Relaxed structures: SrMgZn2Ge2

One point defect at a time was put into SrMgZn2Ge2: Ge vacancy; Mg-on-Ge antisite; Ge interstitial. The perfect cell has 24 atoms. Its lattice was held, and the atoms relaxed.

SrMgZn2Ge2 (P-3m1), relaxed in PBEsol (our DFT code):
{"group": "P-3m1", "cell": {"a": 4.285, "c": 7.611}, "sites": [["Ge", "2d", "1/3", "2/3", 0.7307], ["Mg", "1b", 0, 0, 0.5], ["Sr", "1a", 0, 0, 0], ["Zn", "2d", "1/3", "2/3", 0.3188]]}

SrMgZn2Ge2 (P-3m1), relaxed in SOGGA (VASP):
{"group": "P-3m1", "cell": {"a": 4.289, "c": 7.503}, "sites": [["Ge", "2d", "1/3", "2/3", 0.7297], ["Mg", "1b", 0, 0, 0.5], ["Sr", "1a", 0, 0, 0], ["Zn", "2d", "1/3", "2/3", 0.3219]]}

A neutral Ge vacancy in SrMgZn2Ge2 (P-3m1), 24-atom cell, relaxed in PBEsol (our DFT code):
23
Lattice="0 0 7.6111 8.5702 0 0 -4.2851 7.422 0" pbc="T T T"
Ge 4.281 4.945 1.83
Ge 2.06 1.279 2.112
Ge 6.503 1.279 2.112
Ge -0.004 4.853 2.112
Zn 4.282 2.443 2.296
Zn -2.122 6.195 2.296
Zn 2.114 6.196 2.302
Zn -0.004 2.471 3.198
Mg 2.428 3.872 3.814
Mg 6.135 3.874 3.813
Mg 4.283 7.086 3.814
Mg -0.005 7.419 3.754
Zn 1.981 1.325 4.968
Zn 6.584 1.326 4.966
Zn -0.003 4.76 4.966
Ge 4.282 2.441 5.52
Ge -2.12 6.196 5.52
Ge 2.114 6.196 5.515
Zn 4.282 4.944 5.685
Sr -0.004 0.063 7.587
Sr -2.088 3.674 7.587
Sr 2.081 3.674 7.587
Sr -0.002 7.417 7.563

A neutral Ge vacancy in SrMgZn2Ge2 (P-3m1), 24-atom cell, relaxed in SOGGA (VASP):
{"group": "P3m1", "cell": {"a": 8.577, "c": 7.503}, "sites": [["Ge", "1c", "2/3", "1/3", 0.2353], ["Ge", "3d", 0.0035, 0.5017, 0.7236], ["Ge", "3d", 0.1583, 0.3167, 0.2802], ["Mg", "1b", "1/3", "2/3", 0.4869], ["Mg", "3d", 0.3805, 0.1903, 0.4979], ["Sr", "1b", "1/3", "2/3", 0.9922], ["Sr", "3d", 0.3222, 0.1611, 0.9946], ["Zn", "1a", 0, 0, 0.4624], ["Zn", "1c", "2/3", "1/3", 0.7499], ["Zn", "3d", 0.004, 0.502, 0.2992], ["Zn", "3d", 0.1576, 0.3152, 0.6487]]}

A neutral Ge vacancy in SrMgZn2Ge2 (P-3m1), 24-atom cell, relaxed in r2SCAN (our DFT code):
23
Lattice="0 0 7.8956 8.5423 0 0 -4.2711 7.3978 0" pbc="T T T"
Ge 4.268 4.928 1.995
Ge 2.063 1.269 2.206
Ge 6.472 1.269 2.208
Ge -0.004 4.849 2.208
Zn 4.267 2.43 2.359
Zn -2.111 6.178 2.359
Zn 2.104 6.177 2.358
Zn -0.002 2.462 3.232
Mg -0.003 7.394 3.891
Mg 2.406 3.853 3.962
Mg 6.13 3.853 3.961
Mg 4.268 7.078 3.962
Zn 1.975 1.32 5.175
Zn 6.561 1.32 5.175
Zn -0.003 4.746 5.175
Ge 4.268 2.437 5.735
Ge -2.117 6.173 5.735
Ge 2.11 6.174 5.734
Zn 4.268 4.928 5.802
Sr -0.003 7.394 7.821
Sr -0.004 0.035 7.88
Sr -2.106 3.676 7.88
Sr 2.099 3.676 7.88

A neutral Mg-on-Ge antisite in SrMgZn2Ge2 (P-3m1), 24-atom cell, relaxed in PBEsol (our DFT code):
{"group": "P3m1", "cell": {"a": 8.57, "c": 7.611}, "sites": [["Ge", "1c", "2/3", "1/3", 0.2731], ["Ge", "3d", 0.0004, 0.5002, 0.7319], ["Ge", "3d", 0.1659, 0.3318, 0.2807], ["Mg", "1a", 0, 0, 0.718], ["Mg", "1b", "1/3", "2/3", 0.4998], ["Mg", "3d", 0.3412, 0.1706, 0.5026], ["Sr", "1b", "1/3", "2/3", 0.0002], ["Sr", "3d", 0.343, 0.1715, 0.0041], ["Zn", "1a", 0, 0, 0.2875], ["Zn", "1c", "2/3", "1/3", 0.6917], ["Zn", "3d", 0.0003, 0.5001, 0.3143], ["Zn", "3d", 0.1703, 0.3406, 0.6762]]}

A neutral Mg-on-Ge antisite in SrMgZn2Ge2 (P-3m1), 24-atom cell, relaxed in SOGGA (VASP):
{"group": "P3m1", "cell": {"a": 8.577, "c": 7.503}, "sites": [["Ge", "1c", "2/3", "1/3", 0.2789], ["Ge", "3d", 0.1661, 0.3322, 0.2781], ["Ge", "3d", 0.5002, 0.0005, 0.7266], ["Mg", "1a", 0, 0, 0.7317], ["Mg", "1b", "1/3", "2/3", 0.5015], ["Mg", "3d", 0.3307, 0.1653, 0.5004], ["Sr", "1b", "1/3", "2/3", 0.0009], ["Sr", "3d", 0.3486, 0.1743, 0.0041], ["Zn", "1a", 0, 0, 0.2733], ["Zn", "1c", "2/3", "1/3", 0.6739], ["Zn", "3d", 0, 0.5, 0.325], ["Zn", "3d", 0.1703, 0.3405, 0.6791]]}

A neutral Mg-on-Ge antisite in SrMgZn2Ge2 (P-3m1), 24-atom cell, relaxed in r2SCAN (our DFT code):
{"group": "P3m1", "cell": {"a": 8.542, "c": 7.896}, "sites": [["Ge", "1c", "2/3", "1/3", 0.2589], ["Ge", "3d", 0.1657, 0.3314, 0.2611], ["Ge", "3d", 0.5002, 0.0005, 0.7141], ["Mg", "1a", 0, 0, 0.7019], ["Mg", "1b", "1/3", "2/3", 0.4953], ["Mg", "3d", 0.3413, 0.1706, 0.4963], ["Sr", "1b", "1/3", "2/3", 0.0032], ["Sr", "3d", 0.3373, 0.1687, 0.0048], ["Zn", "1a", 0, 0, 0.3235], ["Zn", "1c", "2/3", "1/3", 0.7125], ["Zn", "3d", 0.0014, 0.5007, 0.3203], ["Zn", "3d", 0.1696, 0.3392, 0.705]]}

A neutral Ge interstitial in SrMgZn2Ge2 (P-3m1), 24-atom cell, relaxed in PBEsol (our DFT code):
25
Lattice="0 0 7.6111 8.5702 0 0 -4.2851 7.422 0" pbc="T T T"
Sr 6.428 3.687 0.111
Sr 2.143 3.845 0.169
Sr 0.137 7.328 0.168
Sr 4.148 7.328 0.168
Ge 2.143 1.217 1.702
Ge 6.428 1.253 2.218
Ge -0.03 4.911 2.204
Ge 4.315 4.911 2.204
Zn 2.143 6.166 2.223
Zn 0.093 2.402 2.563
Zn 4.192 2.402 2.563
Zn -2.143 6.27 2.554
Mg 6.428 3.698 3.849
Mg 2.143 4.004 3.908
Mg 0.259 7.243 3.906
Mg 4.026 7.243 3.906
Zn 2.143 1.225 4.085
Zn 6.428 1.242 5.454
Ge 0.073 2.412 5.465
Ge 4.212 2.412 5.465
Zn -0.022 4.915 5.481
Zn 4.307 4.915 5.481
Ge -2.143 6.25 5.465
Ge 2.143 6.166 5.73
Ge 2.143 1.216 6.489

A neutral Ge interstitial in SrMgZn2Ge2 (P-3m1), 24-atom cell, relaxed in SOGGA (VASP):
25
Lattice="0 0 7.503 8.5772 0 0 -4.2886 7.4281 0" pbc="T T T"
Sr 6.433 3.694 0.087
Sr 2.144 3.872 0.162
Sr 0.155 7.32 0.162
Sr 4.133 7.32 0.162
Ge 2.144 1.216 1.663
Ge 6.433 1.258 2.216
Ge -0.032 4.915 2.212
Ge 4.321 4.915 2.212
Zn 2.144 6.173 2.259
Zn 0.097 2.403 2.503
Zn 4.192 2.403 2.503
Zn -2.144 6.279 2.507
Mg 6.433 3.694 3.793
Mg 2.144 3.956 3.857
Mg 0.223 7.279 3.858
Mg 4.066 7.279 3.858
Zn 2.144 1.224 4.046
Zn 6.433 1.245 5.322
Zn -0.024 4.918 5.327
Zn 4.312 4.918 5.327
Ge 0.083 2.408 5.414
Ge 4.206 2.408 5.414
Ge -2.144 6.266 5.411
Ge 2.144 6.169 5.614
Ge 2.144 1.216 6.453

A neutral Ge interstitial in SrMgZn2Ge2 (P-3m1), 24-atom cell, relaxed in r2SCAN (our DFT code):
25
Lattice="0 0 7.8956 8.5423 0 0 -4.2711 7.3978 0" pbc="T T T"
Sr 6.407 3.68 0.167
Sr 2.136 3.779 0.176
Sr 0.087 7.329 0.176
Sr 4.185 7.329 0.176
Ge 2.136 1.213 1.852
Ge 6.407 1.235 2.25
Ge -0.019 4.902 2.249
Ge 4.29 4.902 2.249
Zn 2.136 6.146 2.236
Zn 0.072 2.405 2.693
Zn 4.199 2.405 2.693
Zn -2.136 6.228 2.694
Mg 6.407 3.679 3.99
Mg 2.136 4.062 4.036
Mg 0.33 7.188 4.036
Mg 3.941 7.188 4.036
Zn 2.136 1.215 4.202
Ge 0.038 2.425 5.624
Ge 4.233 2.425 5.624
Ge -2.136 6.189 5.624
Zn 6.407 1.236 5.786
Zn -0.019 4.901 5.787
Zn 4.29 4.901 5.787
Ge 2.136 6.146 5.949
Ge 2.136 1.213 6.559
